Relaxed structures: Bi2S3

One point defect at a time was put into Bi2S3: S vacancy (6-fold site); S vacancy (2-fold site); Bi vacancy (site 1 of 3). The perfect cell has 30 atoms. Its lattice was held, and the atoms relaxed.

A neutral S vacancy (6-fold site) in Bi2S3 (P-1), 30-atom cell, relaxed in r2SCAN:
{"group": "P-1", "cell": {"a": 8.105, "b": 8.969, "c": 12.008, "alpha": 90.33, "beta": 109.71, "gamma": 102.99}, "sites": [["Bi", "2i", 0.1136, 0.315, 0.0731], ["Bi", "2i", 0.1543, 0.0325, 0.7985], ["Bi", "2i", 0.192, 0.695, 0.5368], ["Bi", "2i", 0.3071, 0.3049, 0.4611], ["Bi", "2i", 0.335, 0.9645, 0.1992], ["Bi", "2i", 0.3803, 0.6711, 0.9268], ["S", "1d", 0.5, 0, 0], ["S", "2i", 0.0516, 0.7249, 0.7443], ["S", "2i", 0.1543, 0.4082, 0.6055], ["S", "2i", 0.1608, 0.9367, 0.3538], ["S", "2i", 0.2043, 0.6418, 0.0865], ["S", "2i", 0.2952, 0.3516, 0.9142], ["S", "2i", 0.3445, 0.5911, 0.3945], ["S", "2i", 0.3476, 0.0677, 0.6575], ["S", "2i", 0.4431, 0.273, 0.2542]]}

A neutral S vacancy (6-fold site) in Bi2S3 (P-1), 30-atom cell, relaxed in PBEsol:
{"group": "P-1", "cell": {"a": 8.035, "b": 8.873, "c": 11.83, "alpha": 90.63, "beta": 109.83, "gamma": 103.08}, "sites": [["Bi", "2i", 0.1141, 0.3148, 0.0748], ["Bi", "2i", 0.1556, 0.0331, 0.8007], ["Bi", "2i", 0.193, 0.6972, 0.5366], ["Bi", "2i", 0.3075, 0.302, 0.4635], ["Bi", "2i", 0.3331, 0.962, 0.1969], ["Bi", "2i", 0.3782, 0.6699, 0.9226], ["S", "1d", 0.5, 0, 0], ["S", "2i", 0.0505, 0.7207, 0.7427], ["S", "2i", 0.1562, 0.4087, 0.6096], ["S", "2i", 0.1623, 0.939, 0.356], ["S", "2i", 0.2052, 0.6414, 0.0885], ["S", "2i", 0.2937, 0.3492, 0.9125], ["S", "2i", 0.3424, 0.59, 0.3907], ["S", "2i", 0.3452, 0.0644, 0.6539], ["S", "2i", 0.4446, 0.2756, 0.2552]]}

A neutral S vacancy (6-fold site) in Bi2S3 (P-1), 30-atom cell, relaxed in r2SCAN+D3(BJ):
{"group": "P-1", "cell": {"a": 8.049, "b": 8.914, "c": 11.907, "alpha": 90.43, "beta": 109.73, "gamma": 103.02}, "sites": [["Bi", "2i", 0.1124, 0.313, 0.0724], ["Bi", "2i", 0.1543, 0.0332, 0.7998], ["Bi", "2i", 0.1923, 0.6964, 0.5362], ["Bi", "2i", 0.3075, 0.3033, 0.4629], ["Bi", "2i", 0.3335, 0.9626, 0.1979], ["Bi", "2i", 0.3793, 0.6703, 0.9251], ["S", "1d", 0.5, 0, 0], ["S", "2i", 0.0511, 0.7231, 0.7443], ["S", "2i", 0.1552, 0.4087, 0.6077], ["S", "2i", 0.1615, 0.9368, 0.355], ["S", "2i", 0.2051, 0.6407, 0.0885], ["S", "2i", 0.2943, 0.3509, 0.9121], ["S", "2i", 0.3432, 0.5903, 0.3925], ["S", "2i", 0.3469, 0.0676, 0.6567], ["S", "2i", 0.4431, 0.2739, 0.254]]}

A neutral S vacancy (2-fold site) in Bi2S3 (P-1), 30-atom cell, relaxed in r2SCAN:
29
Lattice="-0.005 -8.1048 -0.0014 8.7381 -2.0209 0.0052 -1.014 -4.0511 11.2582" pbc="T T T"
S 8.708 -10.14 0.176
Bi 2.717 -8.116 0.81
Bi 2.848 -4.033 0.827
S 5.554 -8.133 0.938
S 5.585 -4.024 0.967
Bi 8.193 -8.162 2.326
Bi 8.222 -3.979 2.371
S 2.122 -6.117 2.835
S 2.139 -1.984 2.841
S 7.882 -10.109 4.108
S 7.844 -6.086 4.05
S 4.823 -8.107 4.381
S 4.71 -4.044 4.48
Bi 2.277 -8.046 4.978
Bi 1.915 -4.075 5.47
Bi 5.583 -6.036 5.955
Bi 5.39 -10.185 6.101
S 2.838 -10.062 6.818
S 2.918 -6.141 6.816
S -0.093 -4.049 7.354
S 5.643 -12.081 8.373
S 5.669 -8.17 8.416
Bi -0.443 -9.874 8.911
Bi -0.439 -6.342 8.909
S 2.148 -10.079 10.271
S 2.188 -6.122 10.272
Bi 4.943 -10.124 10.37
Bi 5.016 -6.079 10.417
S -0.996 -8.101 11.138

A neutral S vacancy (2-fold site) in Bi2S3 (P-1), 30-atom cell, relaxed in PBEsol:
29
Lattice="-0.0001 -8.0351 -0.0015 8.6424 -2.0087 -0.0229 -1.0364 -4.0155 11.0791" pbc="T T T"
S -0.004 -8.041 0.065
Bi 2.703 -8.046 0.819
S 5.505 -8.059 0.92
Bi 2.771 -4.007 0.85
S 5.524 -4 0.945
Bi 8.096 -8.074 2.239
Bi 8.115 -3.972 2.266
S 2.123 -6.022 2.82
S 2.136 -2.008 2.835
S 7.801 -10.035 4.046
S 7.757 -6.031 3.962
S 4.76 -8.042 4.274
S 4.643 -4.013 4.35
Bi 2.213 -8.003 4.96
Bi 1.981 -4.039 5.242
Bi 5.517 -6.002 5.909
Bi 5.372 -10.07 5.956
S 2.8 -9.992 6.729
S 2.876 -6.075 6.742
S -0.161 -4.017 7.2
S 5.521 -12.009 8.204
S 5.538 -8.077 8.22
Bi -0.468 -9.866 8.784
Bi -0.458 -6.206 8.78
S 2.08 -10.02 10.092
S 2.106 -6.04 10.089
Bi 4.852 -10.038 10.19
Bi 4.907 -6.03 10.179
S -1.025 -8.032 11.042

A neutral S vacancy (2-fold site) in Bi2S3 (P-1), 30-atom cell, relaxed in r2SCAN+D3(BJ):
29
Lattice="-0.0016 -8.0488 -0.0016 8.6846 -2.0105 -0.0042 -1.018 -4.0224 11.1604" pbc="T T T"
S 8.666 -10.07 0.125
Bi 2.709 -8.061 0.808
Bi 2.807 -4.009 0.841
S 5.524 -8.072 0.94
S 5.547 -4.006 0.969
Bi 8.137 -8.099 2.286
Bi 8.156 -3.965 2.326
S 2.118 -6.055 2.827
S 2.13 -1.991 2.836
S 7.781 -6.045 4.003
S 7.828 -10.045 4.081
S 4.781 -8.055 4.328
S 4.678 -4.017 4.415
Bi 2.243 -8.004 4.978
Bi 1.945 -4.046 5.368
Bi 5.555 -6.001 5.922
Bi 5.388 -10.102 6.023
S 2.828 -10.002 6.777
S 2.898 -6.091 6.782
S -0.11 -4.021 7.266
S 5.591 -12.019 8.286
S 5.615 -8.099 8.319
Bi -0.44 -9.827 8.818
Bi -0.43 -6.273 8.816
S 2.122 -10.023 10.169
S 2.158 -6.067 10.17
Bi 4.898 -10.055 10.281
Bi 4.973 -6.04 10.299
S -0.999 -8.044 11.071

A neutral Bi vacancy (site 1 of 3) in Bi2S3 (P-1), 30-atom cell, relaxed in r2SCAN:
29
Lattice="-0.005 -8.1048 -0.0014 8.7381 -2.0209 0.0052 -1.014 -4.0511 11.2582" pbc="T T T"
S 8.716 -6.077 0.042
S 8.714 -2.069 0.016
Bi 2.78 -8.114 0.768
Bi 2.677 -4.058 0.774
S 5.519 -4.139 1.014
S 5.518 -8.086 1.102
Bi 8.324 -8.076 2.334
Bi 8.231 -4.123 2.291
S 2.145 -2.092 2.625
S 2.196 -5.965 2.758
S 7.923 -6.122 4.034
S 8.044 -10.163 4.061
S 4.936 -4.125 4.464
S 4.186 -8.566 4.888
Bi 2.343 -3.903 5.116
Bi 5.981 -10.235 5.881
S 3.165 -9.588 6.361
Bi 5.218 -6.095 6.371
S 2.766 -5.745 6.87
S -0.183 -4.002 7.211
S -0.112 -8.118 7.322
S 5.582 -12.288 8.411
S 5.559 -8.08 8.52
Bi -0.486 -6.034 8.948
Bi -0.519 -10.147 8.951
S 2.187 -10.204 10.092
S 2.181 -6.011 10.204
Bi 4.842 -10.139 10.485
Bi 4.957 -6.104 10.509

A neutral Bi vacancy (site 1 of 3) in Bi2S3 (P-1), 30-atom cell, relaxed in PBEsol:
29
Lattice="-0.0001 -8.0351 -0.0015 8.6424 -2.0087 -0.0229 -1.0364 -4.0155 11.0791" pbc="T T T"
S 0.006 -0.048 0.013
Bi 2.76 -8.034 0.787
Bi 2.686 -4.024 0.767
S 5.483 -4.085 1.009
S 5.51 -8.058 1.077
Bi 8.14 -4.07 2.246
Bi 8.227 -8.045 2.271
S 2.15 -2.07 2.619
S 2.207 -5.908 2.754
S 7.944 -10.08 3.995
S 7.824 -6.082 3.995
S 4.841 -4.077 4.361
S 4.106 -8.441 4.752
Bi 2.223 -3.895 5.023
Bi 5.811 -10.148 5.906
Bi 5.128 -6.074 6.17
S 3.101 -9.457 6.25
S 2.69 -5.716 6.789
S -0.247 -3.972 7.017
S -0.124 -8.065 7.13
S 5.483 -12.137 8.257
S 5.475 -8.07 8.314
Bi -0.515 -10.058 8.82
Bi -0.486 -6.006 8.781
S 2.134 -10.112 9.918
S 2.13 -5.948 10.023
Bi 4.819 -10.066 10.268
Bi 4.869 -6.052 10.309
S 7.6 -10.045 11.036

A neutral Bi vacancy (site 1 of 3) in Bi2S3 (P-1), 30-atom cell, relaxed in r2SCAN+D3(BJ):
29
Lattice="-0.0016 -8.0488 -0.0016 8.6846 -2.0105 -0.0042 -1.018 -4.0224 11.1604" pbc="T T T"
S 8.67 -6.039 0.011
S 8.672 -2.058 0.013
Bi 2.773 -8.057 0.779
Bi 2.678 -4.037 0.774
S 5.491 -4.101 1.016
S 5.502 -8.052 1.113
Bi 8.266 -8.05 2.313
Bi 8.169 -4.091 2.272
S 2.139 -2.079 2.614
S 2.198 -5.928 2.766
S 7.998 -10.103 4.038
S 7.843 -6.095 4.005
S 4.876 -4.082 4.411
S 4.16 -8.476 4.801
Bi 2.272 -3.886 5.085
Bi 5.901 -10.16 5.878
S 3.132 -9.478 6.29
Bi 5.173 -6.068 6.255
S 2.733 -5.738 6.81
S -0.19 -3.968 7.124
S -0.093 -8.064 7.23
S 5.538 -12.174 8.327
S 5.524 -8.052 8.423
Bi -0.504 -10.066 8.879
Bi -0.47 -6.001 8.861
S 2.177 -10.138 9.976
S 2.164 -5.969 10.107
Bi 4.833 -10.075 10.368
Bi 4.918 -6.057 10.41
